Relaxed structures: Cs4KH5

The outermost plane of Cs on both faces of a (11-20) film of Cs4KH5 was replaced by Li, Rb or Tl. The film has 40 atoms in its cell. They relaxed, at the in-plane lattice that an earlier step gave it.

A (11-20) film of Cs4KH5, about 9 Å thick (on the ordered crystal's own axes), relaxed in PBEsol (VASP):
40
Lattice="17.9753 0 0 -1.0393 7.4138 0 0 0 19.4833" pbc="T T F"
Cs 14.531 0.696 6.45
Cs 6.832 2.233 6.406
Cs 10.104 5.181 6.406
Cs 2.405 6.718 6.45
H 12.286 2.892 6.634
H 4.65 4.522 6.634
H 8.988 0 6.675
H 1.28 1.602 6.869
H 15.656 5.811 6.869
K -0.52 3.707 6.995
H 5.202 0.767 8.367
H 8.468 3.707 8.395
H 11.734 6.647 8.367
K 0 0 8.617
Cs 10.623 1.467 8.632
H 16.028 2.151 8.588
H 0.908 5.262 8.588
Cs 6.313 5.947 8.632
Cs 3.128 3.031 8.696
Cs 13.808 4.383 8.696
Cs 14.328 0.676 10.787
Cs 2.608 6.737 10.787
H 1.428 1.555 10.895
Cs 6.833 2.24 10.851
K -0.52 3.707 10.866
Cs 10.103 5.173 10.851
H 15.508 5.858 10.895
H 8.988 0 11.088
H 12.253 2.94 11.117
H 4.683 4.474 11.117
K 0 0 12.489
H 16.176 2.105 12.615
H 0.76 5.309 12.615
H 5.169 0.815 12.849
H 8.468 3.707 12.808
H 11.767 6.599 12.849
Cs 2.925 3.011 13.033
Cs 14.011 4.403 13.033
Cs 10.623 1.474 13.077
Cs 6.313 5.939 13.077

A (11-20) film of Cs4KH5, about 9 Å thick (on the ordered crystal's own axes), with Li for the outermost Cs, relaxed in PBEsol (VASP):
40
Lattice="17.9753 0 0 -1.0393 7.4138 0 0 0 19.6695" pbc="T T F"
K -0.52 3.707 6.062
H 14.916 2.853 6.691
H 2.02 4.56 6.691
H 8.988 0 7.891
Li 15.72 1.757 7.876
H 17.571 1.938 7.928
Cs 3.139 2.042 7.858
Cs 13.797 5.372 7.858
H -0.635 5.476 7.928
Li 1.216 5.657 7.876
Li 7.876 1.887 8.04
H 8.468 3.707 7.954
Li 9.06 5.526 8.04
Cs 11.648 1.467 8.307
Cs 5.288 5.947 8.307
H 6.114 1.518 8.468
H 10.822 5.896 8.468
H 15.059 0.646 9.137
H 1.877 6.768 9.137
K 0 0 9.664
K -0.52 3.707 10.006
H 2.396 3.061 10.533
H 14.54 4.353 10.533
H 11.342 2.189 11.201
H 5.594 5.225 11.201
Cs 5.807 2.24 11.362
Cs 11.129 5.174 11.362
Li 9.58 1.82 11.629
Li 7.356 5.594 11.629
H 8.988 0 11.716
H -0.116 1.769 11.741
H 17.052 5.644 11.741
Cs 14.316 1.665 11.811
Li 1.735 1.95 11.794
H 8.468 3.707 11.778
Li 15.201 5.464 11.794
Cs 2.62 5.749 11.811
H 2.54 0.854 12.978
H 14.396 6.56 12.978
K 0 0 13.607

A (11-20) film of Cs4KH5, about 9 Å thick (on the ordered crystal's own axes), with Rb for the outermost Cs, relaxed in PBEsol (VASP):
40
Lattice="17.9753 0 0 -1.0393 7.4138 0 0 0 19.6695" pbc="T T F"
Rb 14.439 0.688 6.704
Rb 6.848 2.231 6.65
Rb 10.088 5.183 6.65
Rb 2.497 6.726 6.704
H 8.988 0 6.783
H 12.268 2.905 6.766
H 4.668 4.508 6.766
H 1.403 1.516 6.975
K -0.52 3.707 7.025
H 15.533 5.898 6.975
H 5.237 0.776 8.409
H 8.468 3.707 8.414
H 11.699 6.638 8.409
K 0 0 8.647
H 16.009 2.135 8.583
H 0.928 5.279 8.583
Cs 10.61 1.471 8.727
Cs 6.326 5.943 8.727
Cs 3.13 3.027 8.795
Cs 13.806 4.386 8.795
Cs 14.326 0.68 10.875
Cs 6.846 2.236 10.943
Cs 10.09 5.178 10.943
Cs 2.61 6.734 10.875
K -0.52 3.707 11.023
H 1.447 1.572 11.086
H 15.489 5.842 11.086
H 8.988 0 11.255
H 12.219 2.931 11.261
H 4.717 4.483 11.261
K 0 0 12.645
H 16.053 2.191 12.695
H 0.883 5.223 12.695
H 5.188 0.801 12.904
H 8.468 3.707 12.887
H 11.748 6.612 12.904
Rb 10.607 1.476 13.019
Rb 3.016 3.019 12.965
Rb 13.92 4.395 12.965
Rb 6.329 5.937 13.019

A (11-20) film of Cs4KH5, about 9 Å thick (on the ordered crystal's own axes), with Tl for the outermost Cs, relaxed in PBEsol (VASP):
40
Lattice="17.9753 0 0 -1.0393 7.4138 0 0 0 19.6695" pbc="T T F"
Tl 7.327 1.568 6.598
Tl 9.609 5.846 6.598
K -0.52 3.707 6.698
Tl 13.297 0.35 6.855
Tl 3.639 7.064 6.855
H 8.988 0 6.955
H 14.927 0.009 7.923
H 2.009 7.405 7.923
H 13.104 1.978 8
H 3.832 5.435 8
H 5.984 0.794 8.282
H 10.952 6.619 8.282
H 0.632 2.452 8.414
H 16.304 4.962 8.414
H 8.468 3.707 8.452
Cs 10.411 1.743 8.843
Cs 6.525 5.671 8.843
Cs 3.41 2.722 8.887
Cs 13.526 4.692 8.887
K 0 0 9.088
K -0.52 3.707 10.582
Cs 14.046 0.985 10.782
Cs 7.045 1.964 10.826
Cs 9.891 5.45 10.826
Cs 2.89 6.429 10.782
H 8.988 0 11.218
H 16.824 1.255 11.255
H 0.112 6.159 11.255
H 11.471 2.913 11.387
H 5.465 4.501 11.387
H 4.352 1.728 11.669
H 2.529 3.698 11.746
H 14.407 3.716 11.746
H 12.584 5.685 11.669
H 8.468 3.707 12.714
Tl 4.158 3.357 12.814
Tl 12.778 4.057 12.814
K 0 0 12.971
Tl 10.128 2.139 13.072
Tl 6.808 5.275 13.072
